Monoclinic NaMg2InSeS3 from first principles

This crystal was derived from NaMg2InSe4 (I-42m) by replacing 75% of the Se by S in an ordered pattern.

Our DFT code relaxed the cell in HSE06, with our DFT code's soft PAW datasets, plane waves to 420 eV, Gaussian smearing of 0.02 eV. A copy was also relaxed with r2SCAN (our DFT code) and the machine-learned potential PET-OMAD-S.

Computing times, on virtual CPUs of a shared AMD EPYC server
Method | k-points | One run
HSE06 (our DFT code) | 5×5×5 | 73 s on 4 CPUs
r2SCAN (our DFT code) | 5×5×5 | 78 s on 1 CPU
r2SCAN+D3(BJ) (GPAW) | 5×5×5 | not given
PET-OMAD-S | n/a | under 1 s on 1 CPU
One run is the wall time to compute the 8-atom cell from scratch, at fixed geometry with those k-points, plus any analysis of its bands, orbitals and charges, which differs between methods.

The formation energy's elemental references include the S8 molecule.

{"space_group": "Cm (No. 8)", "abc_angstrom": [8.461, 8.564, 7.001], "angles": [90, 126.49, 90], "sites": [["Na", "2a", 0.0039, 0, 0.9833], ["Mg", "4b", 0.0021, 0.2577, 0.507], ["S", "2a", 0.4006, 0, 0.272], ["S", "4b", 0.363, 0.2305, 0.733], ["Se", "2a", 0.8714, 0, 0.2669], ["In", "2a", 0.4938, 0, 0.9979]]}

Na has 3 S at 2.70 to 2.71 and 1 Se at 2.80 Å; Mg has 3 S at 2.46 to 2.48 and 1 Se at 2.59 Å; In has 3 S at 2.47 and 1 Se at 2.57 Å.

Property | HSE06 | r2SCAN | PET-OMAD-S
Band gap (eV) | 3.42 | 2.96 | n/a
Formation energy (eV/atom) | −1.241 | −1.321 | −1.085
Volume per atom (Å³) | 25.49 | 25.42 | 25.23
Bulk modulus (GPa) | n/a | n/a | 44
Harmonic-mean electron mass (m_e) | n/a | 0.287 | n/a
Harmonic-mean hole mass (m_e) | n/a | 0.92 | n/a

In HSE06 the gap is direct.

At 0 K, HSE06 finds no imaginary vibration at the zone centre.